Computed properties of URh5Al2 (I4/mmm)

This crystal was modelled from UPd5Al2 (I4/mmm) by replacing Pd by Rh.

We optimised the atoms and lattice with plane-wave PBEsol in our DFT code, keeping the symmetry. We then ran the hybrid HSE06 (our DFT code) on the result.

Computing times, on virtual CPUs of a shared AMD EPYC server
Method | k-points | One run
PBEsol (our DFT code) | 10×10×10 | 60 s on 1 CPU
r2SCAN (VASP) | 10×10×10 | not given
r2SCAN-L (VASP) | 10×10×10 | not given
HSE06 (our DFT code) | 8×8×8 | 98 s on 16 CPUs
HISS (our DFT code) | 8×8×8 | 2.4 min on 16 CPUs
One run is the wall time to compute the 8-atom cell from scratch, at fixed geometry with those k-points, plus any analysis of its bands, orbitals and charges, which differs between methods.

Spin-orbit coupling is strong in a 5f shell, and a method leaves it out unless its name or settings say otherwise. Spin-orbit coupling splits 5f bands by about 1 eV, so the gaps, masses and densities of states of a method without it are rough. PBEsol: Without a Hubbard U, the 5f levels lie too near the Fermi level, and PBEsol's volumes for magnetic 5f compounds are typically 4 to 5% below the measured ones. HSE06: A partly filled 5f shell can settle in one of several states, which need not be the lowest, nor the same in every cell. HSE06 tends to make a metal's bands too wide and its moments too large, so a GGA is often nearer to measurement. The density of states is a broadened average over interpolated bands, and can be 20% or more from the value at the Fermi level itself.

The crystal is tetragonal (I4/mmm). Its primitive cell in JSON:
{"lattice_angstrom": [[-2.8742, 0.0, -2.8742], [2.8742, 0.0, -2.8742], [0.0, -6.976, 2.8742]], "species": ["Al", "Al", "Rh", "Rh", "Rh", "Rh", "Rh", "U"], "fractional": [[0.2519, 0.2519, 0.5038], [0.7481, 0.7481, 0.4962], [0.8615, 0.3615, 0.7229], [0.6385, 0.1385, 0.2771], [0.3615, 0.8615, 0.7229], [0.1385, 0.6385, 0.2771], [0.5, 0.5, 0.0], [0.0, 0.0, 0.0]]}

Property | PBEsol | HSE06
Formation energy (eV/atom) | −0.802 | n/a
Volume per atom (Å³) | 14.41 | n/a
Density of states at E_F (states/eV per atom) | 0.76 | 0.57
Highest phonon at Γ (cm⁻¹) | 359 | n/a

It has no band gap in PBEsol, and the states at the Fermi level are mainly Rh d and U f. It has none in HSE06 or HISS either.

At 0 K, PBEsol finds no imaginary vibration at the zone centre.